Relaxed structures: Ni2Si

Films of Ni2Si with (001) faces were cut to different thicknesses. Each has the bulk's composition, and bare surfaces. The in-plane lattice was held at the bulk's, and all atoms relaxed.

The (001) surface of Ni2Si (Pnma), 3.5 Å film, relaxed in PBEsol (VASP):
6
Lattice="4.9145 0 0 0 3.7004 0 0 0 15.659" pbc="T T F"
Ni 3.951 0.925 6.601
Si 1.494 0.925 6.874
Ni 0.266 2.775 7.829
Ni 2.723 2.775 7.83
Si 3.952 0.925 8.785
Ni 1.494 0.925 9.058

The (001) surface of Ni2Si (Pnma), 7.0 Å film, relaxed in PBEsol (VASP):
12
Lattice="4.9145 0 0 0 3.7004 0 0 0 19.1628" pbc="T T F"
Ni 4.117 0.925 6.663
Si 1.53 0.925 6.874
Ni 2.743 2.775 7.55
Ni 0.323 2.775 7.971
Si 3.987 0.925 8.846
Ni 1.631 0.925 9.187
Ni 3.283 2.775 9.976
Si 0.927 2.775 10.316
Ni 4.592 0.925 11.192
Ni 2.171 0.925 11.612
Si 3.385 2.775 12.289
Ni 0.797 2.775 12.499

The (001) surface of Ni2Si (Pnma), 10.5 Å film, relaxed in PBEsol (VASP):
18
Lattice="4.9145 0 0 0 3.7004 0 0 0 22.6667" pbc="T T F"
Ni 4.065 0.925 6.645
Si 1.495 0.925 6.856
Ni 2.705 2.775 7.575
Ni 0.284 2.775 7.932
Si 3.922 0.925 8.821
Ni 1.578 0.925 9.171
Ni 3.25 2.775 10.004
Si 0.953 2.775 10.35
Ni 4.661 0.925 11.036
Ni 2.204 0.925 11.631
Si 3.41 2.775 12.317
Ni 0.793 2.775 12.663
Ni 4.035 0.925 13.496
Si 1.465 0.925 13.845
Ni 2.741 2.775 14.735
Ni 0.247 2.775 15.092
Si 3.952 0.925 15.811
Ni 1.608 0.925 16.021

The (001) surface of Ni2Si (Pnma), 14.0 Å film, relaxed in PBEsol (VASP):
24
Lattice="4.9145 0 0 0 3.7004 0 0 0 26.1706" pbc="T T F"
Ni 4.135 0.925 6.645
Si 1.561 0.925 6.862
Ni 2.77 2.775 7.574
Ni 0.349 2.775 7.942
Si 3.989 0.925 8.818
Ni 1.647 0.925 9.177
Ni 3.314 2.775 9.998
Si 1.015 2.775 10.347
Ni 4.719 0.925 11.044
Ni 2.258 0.925 11.642
Si 3.49 2.775 12.291
Ni 0.848 2.775 12.652
Ni 4.066 0.925 13.518
Si 1.425 0.925 13.88
Ni 2.657 2.775 14.529
Ni 0.195 2.775 15.126
Si 3.9 0.925 15.824
Ni 1.601 0.925 16.173
Ni 3.267 2.775 16.994
Si 0.926 2.775 17.353
Ni 4.565 0.925 18.229
Ni 2.144 0.925 18.596
Si 3.354 2.775 19.308
Ni 0.78 2.775 19.526
